Relaxed structures: In3GaN3As

Biaxial strain was applied to In3GaN3As in the (11-20) plane. Positive strain is tensile. Indices refer to the conventional cell of the ordered crystal (P3m1). The atoms and the rest of the lattice relaxed, so that the only stress is the imposed one.

In3GaN3As (P3m1), -1% biaxial strain in the (11-20) plane, relaxed in PBEsol:
{"group": "Cm", "cell": {"a": 6.121, "b": 3.606, "c": 12.181, "beta": 90.0}, "sites": [["As", "2a", 0.326, 0, 0.667], ["Ga", "2a", 0.3382, 0, 0.4638], ["In", "2a", 0.1642, 0.5, 0.7858], ["In", "2a", 0.1688, 0.5, 0.2471], ["In", "2a", 0.3316, 0, 0.0162], ["N", "2a", 0.1678, 0.5, 0.9603], ["N", "2a", 0.1712, 0.5, 0.4269], ["N", "2a", 0.3323, 0, 0.1929]]}

In3GaN3As (P3m1), +1% biaxial strain in the (11-20) plane, relaxed in PBEsol:
{"group": "Cm", "cell": {"a": 6.245, "b": 3.526, "c": 12.427, "beta": 90.0}, "sites": [["As", "2a", 0.1603, 0.5, 0.3326], ["Ga", "2a", 0.1708, 0.5, 0.536], ["In", "2a", 0.165, 0.5, 0.983], ["In", "2a", 0.3324, 0, 0.2129], ["In", "2a", 0.335, 0, 0.7525], ["N", "2a", 0.1652, 0.5, 0.8083], ["N", "2a", 0.3346, 0, 0.0408], ["N", "2a", 0.3366, 0, 0.5741]]}

In3GaN3As (P3m1), +2% biaxial strain in the (11-20) plane, relaxed in PBEsol:
{"group": "Cm", "cell": {"a": 6.306, "b": 3.496, "c": 12.55, "beta": 90.0}, "sites": [["As", "2a", 0.1558, 0.5, 0.3323], ["Ga", "2a", 0.1743, 0.5, 0.5361], ["In", "2a", 0.1638, 0.5, 0.9826], ["In", "2a", 0.3314, 0, 0.2121], ["In", "2a", 0.3363, 0, 0.7525], ["N", "2a", 0.1641, 0.5, 0.8087], ["N", "2a", 0.3356, 0, 0.041], ["N", "2a", 0.3388, 0, 0.5747]]}

In3GaN3As (P3m1), +2% biaxial strain in the (11-20) plane, other dimensions held, relaxed in PBEsol:
{"group": "Cm", "cell": {"a": 6.306, "b": 3.57, "c": 12.55, "beta": 90.0}, "sites": [["As", "2a", 0.1624, 0.5, 0.3308], ["Ga", "2a", 0.1698, 0.5, 0.5368], ["In", "2a", 0.1653, 0.5, 0.983], ["In", "2a", 0.3337, 0, 0.2122], ["In", "2a", 0.3343, 0, 0.7532], ["N", "2a", 0.165, 0.5, 0.8086], ["N", "2a", 0.3344, 0, 0.0404], ["N", "2a", 0.3352, 0, 0.575]]}
